Relaxed structures: InGaAlSb3

The Al and Ga atoms of InGaAlSb3 were arranged in different patterns on the sites that they share. All patterns used one cell of 24 atoms with 8 of these sites, and the atoms and the lattice relaxed.

InGaAlSb3 (P1), Cm order, relaxed in PBEsol (VASP):
24
Lattice="0.0008 -8.8651 -0.0026 9.6629 2.2154 0.0027 -2.0329 4.4353 8.615" pbc="T T T"
Sb 1.653 -6.649 0.381
Sb 1.653 -2.216 0.382
Ga 6.048 -4.433 1.419
Ga 6.047 0 1.42
Sb 7.495 -2.216 1.759
Sb 7.494 2.216 1.76
Al 2.603 -2.216 2.882
Al 2.603 2.216 2.883
Sb 4.075 -4.432 3.22
Sb 4.075 0 3.221
In -1.012 -4.431 4.304
In -1.012 0.002 4.306
Sb 0.644 -2.215 4.712
Sb 0.644 2.218 4.713
Al 5.028 -4.432 5.728
Al 5.028 0.001 5.73
Sb 6.48 -2.215 6.07
Sb 6.479 2.217 6.071
Ga 1.588 -2.214 7.204
Ga 1.587 2.218 7.205
Sb 3.045 0.002 7.547
Sb 3.044 4.435 7.549
In -2.031 -4.43 8.608
In -2.032 0.003 8.609

InGaAlSb3 (P1), P1 order with 62% unlike pairs, relaxed in PBEsol (VASP):
24
Lattice="0.0006 -8.8646 -0.0031 9.6571 2.2155 0.0024 -2.0325 4.4355 8.6184" pbc="T T T"
In 9.655 2.217 0.007
Sb 1.662 -6.649 0.366
Sb 1.651 -2.214 0.411
Ga 6.035 -4.432 1.427
Al 6.046 -0.001 1.418
Sb 7.493 -2.229 1.759
Sb 7.487 2.229 1.77
Ga 2.602 -2.218 2.897
Al 2.599 2.215 2.877
Sb 4.068 -4.424 3.23
Sb 4.063 -0.01 3.231
In -1.015 -4.432 4.305
In -1.017 0.003 4.31
Sb 0.642 -2.214 4.699
Sb 0.638 2.218 4.699
Ga 5.023 -4.426 5.722
Al 5.026 -0.004 5.739
Sb 6.479 -2.227 6.074
Sb 6.469 2.231 6.072
Ga 1.591 -2.214 7.186
Al 1.579 2.22 7.204
Sb 3.053 4.444 7.528
Sb 3.045 -0.006 7.553
In -2.029 0.004 8.613

InGaAlSb3 (P1), P1 order with 56% unlike pairs, relaxed in PBEsol (VASP):
24
Lattice="0.0007 -8.8604 -0.0027 9.657 2.2144 0.0014 -2.0332 4.433 8.6217" pbc="T T T"
In 9.646 2.209 0.01
Sb 1.645 -6.645 0.38
Sb 1.654 -2.213 0.406
Ga 6.037 -4.426 1.43
Ga 6.04 -0.004 1.419
Sb 7.486 -2.215 1.763
Sb 7.476 2.216 1.769
Ga 2.608 -2.215 2.887
Al 2.599 2.214 2.88
Sb 4.068 -4.421 3.234
Sb 4.069 -0.009 3.223
In -1.015 -4.429 4.304
In 8.64 2.215 4.306
Sb 0.647 -2.213 4.686
Sb 0.64 2.216 4.701
Ga 5.026 -4.425 5.728
Al 5.03 -0.002 5.736
Sb 6.482 -2.225 6.076
Sb 6.475 2.229 6.071
Al 1.584 -2.215 7.194
Al 1.583 2.217 7.207
Sb 3.06 4.432 7.543
Sb 3.051 0.001 7.556
In 7.618 2.225 8.621

InGaAlSb3 (P1), Imm2 order, relaxed in PBEsol (VASP):
24
Lattice="0.0008 -8.8577 -0.0027 9.6582 2.2135 0.0007 -2.0342 4.4317 8.6258" pbc="T T T"
Sb 1.653 -6.643 0.387
Sb 1.653 -2.214 0.388
Ga 6.044 -4.429 1.423
Ga 6.043 0 1.424
Sb 7.487 -2.214 1.764
Sb 7.487 2.215 1.765
Al 2.603 -2.215 2.888
Al 2.603 2.214 2.889
Sb 4.077 -4.429 3.235
Sb 4.076 0 3.236
In 8.633 -2.214 4.31
In 8.633 2.215 4.311
Sb 0.636 -2.213 4.7
Sb 0.636 2.216 4.702
Ga 5.027 -4.427 5.735
Ga 5.026 0.002 5.736
Sb 6.471 -2.212 6.076
Sb 6.47 2.216 6.077
Al 1.586 -2.213 7.2
Al 1.586 2.216 7.201
Sb 3.059 0.001 7.549
Sb 3.059 4.43 7.55
In 7.617 -2.212 8.622
In 7.616 2.217 8.623
